Relaxed structures: Ti2VCN2

In Ti2VCN2, one C atom in 5 was replaced by B, O or P. All runs used one cell of 30 atoms, in which the atoms and the lattice relaxed.

Ti2VCN2 (I4mm), relaxed in r2SCAN:
{"group": "I4mm", "cell": {"a": 2.979, "c": 12.678}, "sites": [["C", "2a", 0, 0, 0.8345], ["N", "2a", 0, 0, 0.1644], ["N", "2a", 0, 0, 0.501], ["Ti", "2a", 0, 0, 0.3373], ["Ti", "2a", 0, 0, 0.6681], ["V", "2a", 0, 0, 0.9947]]}

Ti2VCN2 (I4mm), relaxed in r2SCAN+rVV10:
{"group": "I4mm", "cell": {"a": 2.974, "c": 12.654}, "sites": [["C", "2a", 0, 0, 0.8345], ["N", "2a", 0, 0, 0.1644], ["N", "2a", 0, 0, 0.501], ["Ti", "2a", 0, 0, 0.3372], ["Ti", "2a", 0, 0, 0.668], ["V", "2a", 0, 0, 0.9949]]}

B substituting for C in Ti2VCN2 (I4mm), 1 in 5, relaxed in r2SCAN:
{"group": "I4", "cell": {"a": 6.676, "c": 12.708}, "sites": [["B", "2a", 0, 0, 0.3646], ["C", "8c", 0.1001, 0.6998, 0.8651], ["N", "2a", 0, 0, 0.0347], ["N", "2a", 0, 0, 0.7002], ["N", "8c", 0.1002, 0.6988, 0.5364], ["N", "8c", 0.1033, 0.7015, 0.1989], ["Ti", "2a", 0, 0, 0.537], ["Ti", "2a", 0, 0, 0.861], ["Ti", "8c", 0.1004, 0.7001, 0.0311], ["Ti", "8c", 0.1015, 0.6962, 0.3631], ["V", "2a", 0, 0, 0.2046], ["V", "8c", 0.0987, 0.6913, 0.7049]]}

B substituting for C in Ti2VCN2 (I4mm), 1 in 5, relaxed in PBEsol:
{"group": "I4", "cell": {"a": 6.631, "c": 12.617}, "sites": [["B", "2a", 0, 0, 0.9641], ["C", "8c", 0.1006, 0.6999, 0.465], ["N", "2a", 0, 0, 0.3003], ["N", "2a", 0, 0, 0.6347], ["N", "8c", 0.1003, 0.6993, 0.1362], ["N", "8c", 0.1008, 0.7007, 0.7991], ["Ti", "2a", 0, 0, 0.1363], ["Ti", "2a", 0, 0, 0.4629], ["Ti", "8c", 0.1003, 0.6998, 0.6318], ["Ti", "8c", 0.1018, 0.6956, 0.9633], ["V", "2a", 0, 0, 0.8027], ["V", "8c", 0.0969, 0.6983, 0.3043]]}

B substituting for C in Ti2VCN2 (I4mm), 1 in 5, relaxed in r2SCAN+rVV10:
{"group": "I4", "cell": {"a": 6.665, "c": 12.684}, "sites": [["B", "2a", 0, 0, 0.3647], ["C", "8c", 0.1001, 0.6998, 0.8651], ["N", "2a", 0, 0, 0.0347], ["N", "2a", 0, 0, 0.7002], ["N", "8c", 0.1002, 0.6988, 0.5364], ["N", "8c", 0.1035, 0.7014, 0.1989], ["Ti", "2a", 0, 0, 0.537], ["Ti", "2a", 0, 0, 0.8611], ["Ti", "8c", 0.1005, 0.7001, 0.0313], ["Ti", "8c", 0.1015, 0.6963, 0.3632], ["V", "2a", 0, 0, 0.2043], ["V", "8c", 0.099, 0.6914, 0.7046]]}

O substituting for C in Ti2VCN2 (I4mm), 1 in 5, spin-polarized, relaxed in r2SCAN:
{"group": "I4", "cell": {"a": 6.683, "c": 12.728}, "sites": [["C", "8c", 0.1003, 0.6984, 0.8666], ["N", "2a", 0, 0, 0.0329], ["N", "2a", 0, 0, 0.6997], ["N", "8c", 0.0985, 0.7029, 0.5341], ["N", "8c", 0.1037, 0.7019, 0.1993], ["O", "2a", 0, 0, 0.3663], ["Ti", "2a", 0, 0, 0.5494], ["Ti", "2a", 0, 0, 0.8622], ["Ti", "8c", 0.1028, 0.6993, 0.0313], ["Ti", "8c", 0.1042, 0.6943, 0.3635], ["V", "2a", 0, 0, 0.1941], ["V", "8c", 0.1031, 0.6873, 0.7039]]}

O substituting for C in Ti2VCN2 (I4mm), 1 in 5, spin-polarized, relaxed in PBEsol:
{"group": "I4", "cell": {"a": 6.622, "c": 12.578}, "sites": [["C", "8c", 0.0999, 0.6982, 0.4657], ["N", "2a", 0, 0, 0.3009], ["N", "2a", 0, 0, 0.6334], ["N", "8c", 0.0992, 0.7025, 0.1345], ["N", "8c", 0.105, 0.7037, 0.7993], ["O", "2a", 0, 0, 0.9674], ["Ti", "2a", 0, 0, 0.1487], ["Ti", "2a", 0, 0, 0.4628], ["Ti", "8c", 0.1021, 0.6986, 0.6327], ["Ti", "8c", 0.103, 0.6961, 0.9628], ["V", "2a", 0, 0, 0.7913], ["V", "8c", 0.1032, 0.6848, 0.3039]]}

O substituting for C in Ti2VCN2 (I4mm), 1 in 5, spin-polarized, relaxed in r2SCAN+rVV10:
{"group": "I4", "cell": {"a": 6.67, "c": 12.699}, "sites": [["C", "8c", 0.1003, 0.6983, 0.8665], ["N", "2a", 0, 0, 0.033], ["N", "2a", 0, 0, 0.6997], ["N", "8c", 0.0986, 0.7028, 0.5342], ["N", "8c", 0.1039, 0.7019, 0.1992], ["O", "2a", 0, 0, 0.3666], ["Ti", "2a", 0, 0, 0.5491], ["Ti", "2a", 0, 0, 0.8621], ["Ti", "8c", 0.1026, 0.6993, 0.0314], ["Ti", "8c", 0.1041, 0.6944, 0.3636], ["V", "2a", 0, 0, 0.1945], ["V", "8c", 0.1031, 0.6872, 0.7038]]}

P substituting for C in Ti2VCN2 (I4mm), 1 in 5, relaxed in r2SCAN:
{"group": "I4", "cell": {"a": 6.751, "c": 12.813}, "sites": [["C", "8c", 0.1035, 0.7014, 0.8655], ["N", "2a", 0, 0, 0.0319], ["N", "2a", 0, 0, 0.7038], ["N", "8c", 0.1002, 0.6984, 0.537], ["N", "8c", 0.1064, 0.7001, 0.1976], ["P", "2a", 0, 0, 0.3683], ["Ti", "2a", 0, 0, 0.5529], ["Ti", "2a", 0, 0, 0.8613], ["Ti", "8c", 0.1016, 0.6996, 0.0335], ["Ti", "8c", 0.1073, 0.6821, 0.3608], ["V", "2a", 0, 0, 0.1917], ["V", "8c", 0.1009, 0.6836, 0.7031]]}

P substituting for C in Ti2VCN2 (I4mm), 1 in 5, relaxed in PBEsol:
{"group": "I4", "cell": {"a": 6.704, "c": 12.709}, "sites": [["C", "8c", 0.1044, 0.7016, 0.8654], ["N", "2a", 0, 0, 0.0314], ["N", "2a", 0, 0, 0.7042], ["N", "8c", 0.1, 0.6989, 0.5365], ["N", "8c", 0.1059, 0.6997, 0.1981], ["P", "2a", 0, 0, 0.3677], ["Ti", "2a", 0, 0, 0.5521], ["Ti", "2a", 0, 0, 0.8624], ["Ti", "8c", 0.1013, 0.6999, 0.0337], ["Ti", "8c", 0.107, 0.6817, 0.3616], ["V", "2a", 0, 0, 0.1904], ["V", "8c", 0.1029, 0.6856, 0.7026]]}

P substituting for C in Ti2VCN2 (I4mm), 1 in 5, relaxed in r2SCAN+rVV10:
{"group": "I4", "cell": {"a": 6.741, "c": 12.785}, "sites": [["C", "8c", 0.1035, 0.7013, 0.8655], ["N", "2a", 0, 0, 0.0318], ["N", "2a", 0, 0, 0.7038], ["N", "8c", 0.1001, 0.6984, 0.537], ["N", "8c", 0.1069, 0.7011, 0.1976], ["P", "2a", 0, 0, 0.3684], ["Ti", "2a", 0, 0, 0.5529], ["Ti", "2a", 0, 0, 0.8614], ["Ti", "8c", 0.1014, 0.6997, 0.0335], ["Ti", "8c", 0.1071, 0.6822, 0.361], ["V", "2a", 0, 0, 0.1916], ["V", "8c", 0.099, 0.6825, 0.703]]}
